Crystal record: Cd2Hg2ZnSe3S2 (Cm)

Cd2Hg2ZnSe3S2 was derived from Cd2Hg2ZnS5 (Cm; itself made from CdS by substitution) by replacing 60% of the S by Se in an ordered pattern.

How was it computed?
The geometry is from HSE06 (VASP, 450 eV cutoff) under symmetry constraints. Values from r2SCAN (VASP) and the machine-learned potential MACE-MPA-0 follow a separate relaxation.

Computing times, on virtual CPUs of a shared Intel Xeon server
Method | k-points | One run
HSE06 (VASP) | 3×3×3 | 6.2 min on 16 CPUs
r2SCAN (VASP) | 6×6×6 | 5.3 min on 16 CPUs
TM (VASP) | 6×6×6 | 5.9 min on 8 CPUs
MACE-MPA-0 | n/a | under 1 s on 1 CPU
One run is the wall time to compute the 10-atom cell from scratch, at fixed geometry with those k-points, plus any analysis of its bands, orbitals and charges, which differs between methods. Semilocal runs correct the energies, forces and stresses of HSE06 (VASP) for a coarse k-mesh, and a single run's time leaves them out.

Spin-orbit coupling is left out of the properties listed below, though the crystal holds Hg. The formation energy's elemental references include the S8 molecule. The HSE06 k-mesh is coarse, which can put its gap about 0.1 eV off.

Where are the atoms?
The crystal is monoclinic, Cm (No. 8), with a = 14.015 Å, b = 4.196 Å, c = 10.355 Å, β = 119.5°. Its sites are Se 2a (0.8021, 0, 0.4463), 2a (0.3867, 0, 0.8485), 2a (0.1920, 0, 0.0265); S 2a (0.0051, 0, 0.2601), 2a (0.6118, 0, 0.6647); Zn 2a (0.1925, 0, 0.7879); Cd 2a (0.9956, 0, 0.0082), 2a (0.6003, 0, 0.4096); Hg 2a (0.8019, 0, 0.1891), 2a (0.4120, 0, 0.6092).

What does the calculation predict?
Method | Band gap (eV) | Formation energy (eV/atom) | Volume per atom (Å³) | Bulk modulus (GPa)
HSE06 | 1.00 | −0.575 | 26.49 | n/a
r2SCAN | 0.46 | −0.562 | 26.37 | n/a
MACE-MPA-0 | n/a | −0.467 | 27.46 | 45

In HSE06 the gap is direct. LDA in the program GPAW disagrees on the band gap, giving 0.00 eV. PBEsol in the program VASP disagrees on the band gap, giving 0.00 eV.

What is known of its stability?
At 0 K, MACE-MPA-0 finds no imaginary vibration in a supercell of 80 atoms. Its HSE06 energy of mixing from Cd2Hg2ZnS5 and Cd2Hg2ZnSe5 in the Cm structure is +4 meV/atom.